Relaxed structures: RuO2

Biaxial strain was applied to RuO2 in the (001) plane. Positive strain is tensile. The atoms and the rest of the lattice relaxed, so that the only stress is the imposed one.

RuO2 (P42/mnm), -1% biaxial strain in the (001) plane, relaxed in r2SCAN (VASP):
{"group": "P4_2/mnm", "cell": {"a": 4.439, "c": 3.135}, "sites": [["O", "4f", 0.1937, 0.8063, 0.5], ["Ru", "2a", 0, 0, 0]]}

RuO2 (P42/mnm), -1% biaxial strain in the (001) plane, relaxed in optB88-vdW (CP2K):
{"group": "P4_2/mnm", "cell": {"a": 4.481, "c": 3.166}, "sites": [["O", "4f", 0.1933, 0.8066, 0.5], ["Ru", "2a", 0, 0, 0]]}

RuO2 (P42/mnm), -2% biaxial strain in the (001) plane, relaxed in r2SCAN (VASP):
{"group": "P4_2/mnm", "cell": {"a": 4.394, "c": 3.157}, "sites": [["O", "4f", 0.1927, 0.8073, 0.5], ["Ru", "2a", 0, 0, 0]]}

RuO2 (P42/mnm), -2% biaxial strain in the (001) plane, relaxed in PBEsol (VASP):
{"group": "P4_2/mnm", "cell": {"a": 4.377, "c": 3.14}, "sites": [["O", "4f", 0.1918, 0.8082, 0.5], ["Ru", "2a", 0, 0, 0]]}

RuO2 (P42/mnm), -2% biaxial strain in the (001) plane, relaxed in optB88-vdW (CP2K):
{"group": "P4_2/mnm", "cell": {"a": 4.436, "c": 3.188}, "sites": [["O", "4f", 0.1924, 0.8076, 0.5], ["Ru", "2a", 0, 0, 0]]}

RuO2 (P42/mnm), -3% biaxial strain in the (001) plane, relaxed in r2SCAN (VASP):
{"group": "P4_2/mnm", "cell": {"a": 4.349, "c": 3.179}, "sites": [["O", "4f", 0.1916, 0.8084, 0.5], ["Ru", "2a", 0, 0, 0]]}

RuO2 (P42/mnm), -3% biaxial strain in the (001) plane, relaxed in optB88-vdW (CP2K):
{"group": "P4_2/mnm", "cell": {"a": 4.39, "c": 3.211}, "sites": [["O", "4f", 0.1911, 0.8089, 0.5], ["Ru", "2a", 0, 0, 0]]}

RuO2 (P42/mnm), -3% biaxial strain in the (001) plane, other dimensions held, relaxed in r2SCAN (VASP):
{"group": "P4_2/mnm", "cell": {"a": 4.349, "c": 3.112}, "sites": [["O", "4f", 0.1928, 0.8072, 0.5], ["Ru", "2a", 0, 0, 0]]}

RuO2 (P42/mnm), -3% biaxial strain in the (001) plane, other dimensions held, relaxed in PBEsol (VASP):
{"group": "P4_2/mnm", "cell": {"a": 4.332, "c": 3.094}, "sites": [["O", "4f", 0.1921, 0.8079, 0.5], ["Ru", "2a", 0, 0, 0]]}

RuO2 (P42/mnm), -3% biaxial strain in the (001) plane, other dimensions held, relaxed in optB88-vdW (CP2K):
{"group": "P4_2/mnm", "cell": {"a": 4.39, "c": 3.143}, "sites": [["O", "4f", 0.1924, 0.8076, 0.5], ["Ru", "2a", 0, 0, 0]]}
